Relaxed structures: LiTaO3

In LiTaO3, one Li atom in 8 was replaced by Na or Cd. All runs used one cell of 40 atoms, in which the atoms and the lattice relaxed.

LiTaO3 (R3c), relaxed in r2SCAN+D3(BJ):
{"group": "R3c", "cell": {"a": 5.113, "c": 13.761}, "sites": [["Li", "6a", 0, 0, 0.4971], ["O", "18b", 0.0109, 0.3783, 0.0451], ["Ta", "6a", 0, 0, 0.2806]]}

Na substituting for Li in LiTaO3 (R3c), 1 in 8, relaxed in r2SCAN:
{"group": "R3", "cell": {"a": 10.384, "c": 13.784}, "sites": [["Li", "3a", 0, 0, 0.5034], ["Li", "9b", 0.0002, 0.5024, 0.5027], ["Li", "9b", 0.0011, 0.5028, 0.0016], ["Na", "3a", 0, 0, 0.9893], ["O", "9b", 0.0025, 0.3112, 0.9566], ["O", "9b", 0.0054, 0.6949, 0.4542], ["O", "9b", 0.0061, 0.1895, 0.4553], ["O", "9b", 0.0076, 0.7997, 0.953], ["O", "9b", 0.0185, 0.8594, 0.6234], ["O", "9b", 0.023, 0.1649, 0.1217], ["O", "9b", 0.1692, 0.1435, 0.2882], ["O", "9b", 0.1704, 0.0254, 0.7921], ["Ta", "3a", 0, 0, 0.218], ["Ta", "3a", 0, 0, 0.7222], ["Ta", "9b", 0.0052, 0.5029, 0.2197], ["Ta", "9b", 0.1678, 0.3364, 0.0527]]}

Na substituting for Li in LiTaO3 (R3c), 1 in 8, relaxed in PBEsol:
{"group": "R3", "cell": {"a": 10.392, "c": 13.754}, "sites": [["Li", "3a", 0, 0, 0.5031], ["Li", "9b", 0.0014, 0.5031, 0.0011], ["Li", "9b", 0.1643, 0.8309, 0.8356], ["Na", "3a", 0, 0, 0.987], ["O", "9b", 0.0025, 0.3108, 0.957], ["O", "9b", 0.0056, 0.6956, 0.4545], ["O", "9b", 0.0062, 0.1898, 0.4556], ["O", "9b", 0.0077, 0.7988, 0.9533], ["O", "9b", 0.019, 0.86, 0.624], ["O", "9b", 0.0236, 0.1649, 0.1221], ["O", "9b", 0.1693, 0.1428, 0.2885], ["O", "9b", 0.1705, 0.0259, 0.7928], ["Ta", "3a", 0, 0, 0.2173], ["Ta", "3a", 0, 0, 0.7219], ["Ta", "9b", 0.0053, 0.5029, 0.2192], ["Ta", "9b", 0.1678, 0.3365, 0.0523]]}

Na substituting for Li in LiTaO3 (R3c), 1 in 8, relaxed in r2SCAN+D3(BJ):
{"group": "R3", "cell": {"a": 10.337, "c": 13.743}, "sites": [["Li", "3a", 0, 0, 0.5039], ["Li", "9b", 0.0002, 0.5025, 0.5028], ["Li", "9b", 0.0011, 0.5027, 0.0019], ["Na", "3a", 0, 0, 0.99], ["O", "9b", 0.0027, 0.3127, 0.9566], ["O", "9b", 0.0057, 0.6938, 0.4541], ["O", "9b", 0.0064, 0.1882, 0.4551], ["O", "9b", 0.008, 0.8007, 0.9528], ["O", "9b", 0.017, 0.8583, 0.6234], ["O", "9b", 0.0216, 0.1647, 0.1216], ["O", "9b", 0.1693, 0.1449, 0.2882], ["O", "9b", 0.1707, 0.0242, 0.7922], ["Ta", "3a", 0, 0, 0.2179], ["Ta", "3a", 0, 0, 0.7222], ["Ta", "9b", 0.0053, 0.5029, 0.2196], ["Ta", "9b", 0.1679, 0.3365, 0.0526]]}

Cd substituting for Li in LiTaO3 (R3c), 1 in 8, relaxed in r2SCAN:
{"group": "R3", "cell": {"a": 10.44, "c": 13.796}, "sites": [["Cd", "3a", 0, 0, 0.9789], ["Li", "3a", 0, 0, 0.5058], ["Li", "9b", 0.0001, 0.5043, 0.4976], ["Li", "9b", 0.1631, 0.8288, 0.3304], ["O", "9b", 0.002, 0.312, 0.9593], ["O", "9b", 0.0039, 0.1873, 0.4586], ["O", "9b", 0.0046, 0.6981, 0.4568], ["O", "9b", 0.0061, 0.799, 0.9557], ["O", "9b", 0.0214, 0.8605, 0.6273], ["O", "9b", 0.0251, 0.1649, 0.1216], ["O", "9b", 0.1687, 0.1425, 0.2888], ["O", "9b", 0.1691, 0.0261, 0.797], ["Ta", "3a", 0, 0, 0.2143], ["Ta", "3a", 0, 0, 0.7199], ["Ta", "9b", 0.0075, 0.5017, 0.2163], ["Ta", "9b", 0.1697, 0.341, 0.0498]]}

Cd substituting for Li in LiTaO3 (R3c), 1 in 8, relaxed in PBEsol:
{"group": "R3", "cell": {"a": 10.436, "c": 13.781}, "sites": [["Cd", "3a", 0, 0, 0.98], ["Li", "3a", 0, 0, 0.5056], ["Li", "9b", 0.1629, 0.8295, 0.8305], ["Li", "9b", 0.1634, 0.8291, 0.33], ["O", "9b", 0.0022, 0.3112, 0.9595], ["O", "9b", 0.0037, 0.1879, 0.4589], ["O", "9b", 0.0047, 0.6982, 0.4571], ["O", "9b", 0.006, 0.7996, 0.9559], ["O", "9b", 0.0221, 0.861, 0.6273], ["O", "9b", 0.0256, 0.1653, 0.1226], ["O", "9b", 0.1688, 0.1422, 0.2894], ["O", "9b", 0.1694, 0.0264, 0.7966], ["Ta", "3a", 0, 0, 0.2134], ["Ta", "3a", 0, 0, 0.7196], ["Ta", "9b", 0.0072, 0.5017, 0.2157], ["Ta", "9b", 0.1697, 0.3411, 0.0491]]}

Cd substituting for Li in LiTaO3 (R3c), 1 in 8, relaxed in r2SCAN+D3(BJ):
{"group": "R3", "cell": {"a": 10.397, "c": 13.758}, "sites": [["Cd", "3a", 0, 0, 0.9791], ["Li", "3a", 0, 0, 0.5063], ["Li", "9b", 0.1626, 0.8291, 0.831], ["Li", "9b", 0.1632, 0.829, 0.3308], ["O", "9b", 0.0021, 0.3132, 0.9593], ["O", "9b", 0.0042, 0.186, 0.4584], ["O", "9b", 0.0049, 0.697, 0.4567], ["O", "9b", 0.0064, 0.7993, 0.9555], ["O", "9b", 0.0198, 0.8594, 0.6272], ["O", "9b", 0.0239, 0.165, 0.1216], ["O", "9b", 0.1687, 0.1436, 0.2888], ["O", "9b", 0.1692, 0.0249, 0.7971], ["Ta", "3a", 0, 0, 0.214], ["Ta", "3a", 0, 0, 0.7201], ["Ta", "9b", 0.0079, 0.502, 0.2163], ["Ta", "9b", 0.1699, 0.3414, 0.0497]]}
